Relaxed structures: WO3

In WO3, one W atom in 8 was replaced by Nb or Ta. All runs used one cell of 32 atoms, in which the atoms and the lattice relaxed.

Nb substituting for W in WO3 (P4/nmm), 1 in 8, relaxed in PBE (VASP):
{"group": "I4mm", "cell": {"a": 10.782, "c": 7.964}, "sites": [["Nb", "2a", 0, 0, 0.2131], ["O", "2a", 0, 0, 0.4972], ["O", "2a", 0, 0, 0.9874], ["O", "4b", 0, 0.5, 0.4985], ["O", "8c", 0.1252, 0.1252, 0.7473], ["O", "8c", 0.1283, 0.1283, 0.249], ["O", "8c", 0.2497, 0.2497, 0.0043], ["O", "16e", 0.1238, 0.3747, 0.7518], ["W", "2a", 0, 0, 0.7196], ["W", "4b", 0, 0.5, 0.2208], ["W", "8c", 0.2496, 0.2496, 0.2819]]}

Ta substituting for W in WO3 (P4/nmm), 1 in 8, relaxed in PBE (VASP):
{"group": "I4mm", "cell": {"a": 10.792, "c": 7.939}, "sites": [["O", "2a", 0, 0, 0.4973], ["O", "2a", 0, 0, 0.9859], ["O", "4b", 0, 0.5, 0.4981], ["O", "8c", 0.1254, 0.1254, 0.7462], ["O", "8c", 0.1283, 0.1283, 0.2501], ["O", "8c", 0.249, 0.249, 0.0043], ["O", "16e", 0.1239, 0.3747, 0.7516], ["Ta", "2a", 0, 0, 0.2174], ["W", "2a", 0, 0, 0.7225], ["W", "4b", 0, 0.5, 0.2212], ["W", "8c", 0.2498, 0.2498, 0.2809]]}
